Relaxed structures: Ge2Te3

In Ge2Te3, a fraction x of the Ge atoms was replaced by Si. Every composition used one cell of 10 atoms with 4 of these sites, and the atoms and the lattice relaxed.

Ge2Te3 (P-31m), relaxed in LDA (Quantum ESPRESSO):
{"group": "P-31m", "cell": {"a": 6.856, "c": 6.756}, "sites": [["Ge", "2c", "1/3", "2/3", 0], ["Ge", "2e", 0, 0, 0.1768], ["Te", "6k", 0, 0.3609, 0.2815]]}

Ge2Te3 (P-31m), relaxed in BEEF-vdW (VASP):
{"group": "P-31m", "cell": {"a": 7.092, "c": 7.271}, "sites": [["Ge", "2c", "1/3", "2/3", 0], ["Ge", "2e", 0, 0, 0.1701], ["Te", "6k", 0, 0.3565, 0.2675]]}

Si2Te3 (P-31m), relaxed in LDA (Quantum ESPRESSO):
{"group": "P-31m", "cell": {"a": 6.703, "c": 6.815}, "sites": [["Si", "2c", "1/3", "2/3", 0], ["Si", "2e", 0, 0, 0.1667], ["Te", "6k", 0, 0.3608, 0.2658]]}

Si2Te3 (P-31m), relaxed in BEEF-vdW (VASP):
{"group": "P-31m", "cell": {"a": 6.868, "c": 7.277}, "sites": [["Si", "2c", "1/3", "2/3", 0], ["Si", "2e", 0, 0, 0.1582], ["Te", "6k", 0, 0.3561, 0.2534]]}
